Computed properties of SrCuSbF (P4/nmm)

SrCuSbF was built from SrCuAsF (P4/nmm) by replacing As by Sb.

r2SCAN: meta-GGA DFT (our DFT code), gave the structure
HSE06: hybrid DFT (our DFT code), relaxed for itself
PBEsol: plane-wave DFT (our DFT code), relaxed for itself

Computing times, on virtual CPUs of a shared AMD EPYC server
Method | k-points | One run
r2SCAN (our DFT code) | 9×9×4 | 53 s on 1 CPU
PBEsol (our DFT code) | 9×9×4 | 46 s on 1 CPU
r2SCAN (our DFT code, second run) | 9×9×4 | 47 s on 1 CPU
MS-PBEl (VASP) | 9×9×4 | not given
HSE06 (our DFT code) | 7×7×3 | 41 s on 4 CPUs
One run is the wall time to compute the 8-atom cell from scratch, at fixed geometry with those k-points, plus any analysis of its bands, orbitals and charges, which differs between methods.

HSE06 tends to make a metal's bands too wide and its moments too large, so a GGA is often nearer to measurement. The density of states is a broadened average over interpolated bands, and can be 20% or more from the value at the Fermi level itself.

The crystal is tetragonal (P4/nmm). Its primitive cell in JSON:
{"lattice_angstrom": [[4.0442, 0.0, 0.0], [0.0, 0.0, -4.0442], [0.0, 10.1025, 0.0]], "species": ["F", "F", "Cu", "Cu", "Sb", "Sb", "Sr", "Sr"], "fractional": [[0.0, 0.0, 0.5], [0.5, 0.5, 0.5], [0.0, 0.0, 0.0], [0.5, 0.5, 0.0], [0.5, 0.0, 0.8354], [0.0, 0.5, 0.1646], [0.5, 0.0, 0.3593], [0.0, 0.5, 0.6407]]}

Property | Method and value
Formation energy (eV/atom) | r2SCAN gives −1.865, HSE06 gives −1.791, PBEsol gives −1.701
Volume per atom (Å³) | r2SCAN gives 20.65, HSE06 gives 20.92, PBEsol gives 20.07
Bulk modulus (GPa) | HSE06 gives 55, PBEsol gives 60
Density of states at E_F (states/eV per atom) | r2SCAN gives 0.24, HSE06 gives 0.18, PBEsol gives 0.23
Shear modulus (GPa) | PBEsol gives 26
Debye temperature from elasticity (K) | PBEsol gives 253

It has no band gap in r2SCAN, and the states at the Fermi level are mainly Sb p and Cu d. It has none in HSE06 either.

At 0 K, r2SCAN finds no imaginary vibration at the zone centre.